Relaxed structures: ZrTe2

One point defect at a time was put into strained ZrTe2: Te vacancy; Zr interstitial; H interstitial. The perfect cell has 27 atoms. Its lattice was held, and the atoms relaxed.

ZrTe2 (P-3m1), under -0.75% of biaxial strain in the (0001) plane, relaxed in PBE+D3(BJ) (VASP):
{"group": "P-3m1", "cell": {"a": 3.846, "c": 6.564}, "sites": [["Te", "2d", "1/3", "2/3", 0.7199], ["Zr", "1a", 0, 0, 0]]}

A neutral Te vacancy in ZrTe2 (P-3m1), under -0.75% of biaxial strain in the (0001) plane, 27-atom cell, relaxed in PBE+D3(BJ) (VASP):
{"group": "R3m", "cell": {"a": 11.539, "c": 19.693}, "sites": [["Te", "3a", 0, 0, 0.3186], ["Te", "3a", 0, 0, 0.6488], ["Te", "9b", 0.2124, 0.1062, 0.1263], ["Te", "9b", 0.2181, 0.109, 0.7974], ["Te", "9b", 0.2218, 0.4435, 0.1304], ["Te", "18c", 0.0021, 0.3293, 0.9826], ["Zr", "9b", 0.0896, 0.5448, 0.5492], ["Zr", "9b", 0.1094, 0.5547, 0.2228], ["Zr", "9b", 0.1111, 0.5556, 0.8921]]}

A neutral Zr interstitial in ZrTe2 (P-3m1), under -0.75% of biaxial strain in the (0001) plane, 27-atom cell, relaxed in PBE+D3(BJ) (VASP):
{"group": "R-3m", "cell": {"a": 11.539, "c": 19.693}, "sites": [["Te", "18h", 0.0954, 0.5477, 0.7396], ["Te", "18h", 0.1101, 0.2202, 0.741], ["Te", "18h", 0.1107, 0.5553, 0.0737], ["Zr", "3a", 0, 0, 0], ["Zr", "3b", 0, 0, 0.5], ["Zr", "6c", 0, 0, 0.1636], ["Zr", "18g", 0, 0.3341, 0.5]]}

A neutral H interstitial in ZrTe2 (P-3m1), under -0.75% of biaxial strain in the (0001) plane, 27-atom cell, relaxed in PBE+D3(BJ) (VASP):
{"group": "R3m", "cell": {"a": 11.539, "c": 19.693}, "sites": [["H", "3a", 0, 0, 0.1293], ["Te", "3a", 0, 0, 0.3468], ["Te", "3a", 0, 0, 0.6787], ["Te", "3a", 0, 0, 0.9987], ["Te", "9b", 0.1041, 0.552, 0.8696], ["Te", "9b", 0.1058, 0.5529, 0.5294], ["Te", "9b", 0.1096, 0.5548, 0.1991], ["Te", "18c", 0.0032, 0.3363, 0.6804], ["Zr", "9b", 0.2034, 0.1017, 0.1058], ["Zr", "9b", 0.2216, 0.4432, 0.1064], ["Zr", "9b", 0.2222, 0.4444, 0.4386]]}
